Crystal record: NaHSeO4 (I-4)

NaHSeO4 was built from NaLiSeO4 (I-4) by replacing Li by H.

Method
We optimised the atoms and lattice with plane-wave HSE06 in VASP, keeping the symmetry. For comparison we relaxed it with r2SCAN (VASP) and the machine-learned potential SevenNet-l3i5.

Computing times, on virtual CPUs of a shared Intel Xeon server
Method | k-points | One run
HSE06 (VASP) | 3×3×3 | 2.6 min on 1 CPU
r2SCAN (VASP) | 7×7×7 | 1.9 min on 1 CPU
TASK (VASP) | 7×7×7 | 92 s on 1 CPU
DD-r2SCANH (VASP) | 4×4×4 | 4.2 min on 6 CPUs
HSE06+BSE (VASP) | 6×6×6 | 12 min on 16 CPUs
SevenNet-l3i5 | n/a | under 1 s on 1 CPU
One run is the wall time to compute the 7-atom cell from scratch, at fixed geometry with those k-points, plus any analysis of its bands, orbitals and charges, which differs between methods. One run of DD-r2SCANH (VASP) leaves out the run for its permittivity. Semilocal runs correct the energies, forces and stresses of HSE06 (VASP) for a coarse k-mesh, and a single run's time leaves them out. The time of a method with +BSE in its name includes its semilocal bands and screening, but not the run whose gap it borrows.

A machine-learned potential finds that this structure, once disturbed, distorts and gains at least 295 meV per atom. The HSE06 k-mesh is coarse, which can put its gap about 0.05 eV off.

Structure
The crystal is tetragonal (I-4). Its primitive cell in fractional coordinates:
a, b, c = 4.932, 4.932, 4.932 Å; α, β, γ = 120.8°, 120.8°, 88.62°
H 0.5 0.5 0
O 0.2434 0.6288 0.1158
O 0.3712 0.487 0.6147
O 0.513 0.1277 0.8842
O 0.8723 0.7566 0.3853
Na 0 0 0
Se 0.25 0.75 0.5

Properties
Property | HSE06 | r2SCAN | SevenNet-l3i5
Band gap (eV) | 5.18 | 3.81 | n/a
Formation energy (eV/atom) | −0.734 | −0.821 | −0.714
Volume per atom (Å³) | 11.97 | 11.79 | 12.42
Harmonic-mean electron mass (m_e) | n/a | 0.526 | n/a
Harmonic-mean hole mass (m_e) | n/a | 2.71 | n/a
Highest TO phonon at Γ (cm⁻¹) | n/a | n/a | 801

In HSE06 the gap is indirect; the conduction edge is mainly O p and O s. The hybrid DD-r2SCANH in the program VASP disagrees on the band gap, giving 6.90 eV. TASK in the program VASP disagrees on the harmonic-mean electron mass, giving 0.681 m_e. Excitons were added by the Bethe-Salpeter equation (HSE06+BSE, in VASP), on PBEsol bands moved rigidly to the gap of HSE06. In tests, such excitons' binding energies lay up to 35% above those of published calculations. The ions are held still. In a polar crystal their screening weakens the real binding, at times severalfold if it is well under 1 eV. The equation's k-mesh and limited bands can put its refractive index 5% off, or 10% near the absorption edge. HSE06's gap is often 1 to 3 eV too narrow in a wide-gap crystal, and about 1 eV in a thin film, which puts the excitons too low by as much, and an index up to 15% too high. In HSE06+BSE, the lowest direct exciton's binding energy is 1.28 eV and the mean refractive index at 589 nm is 1.91. The binding energy counts from the smallest direct gap, and that exciton is dark or weak.

Experiment
A sample of this composition has been made, with a cell that fits P21/c (Zakharov et al., 1999).

Stability
At 0 K, PBEsol in the program Quantum ESPRESSO finds it unstable, with imaginary vibration at the zone centre (down to 1111i cm⁻¹).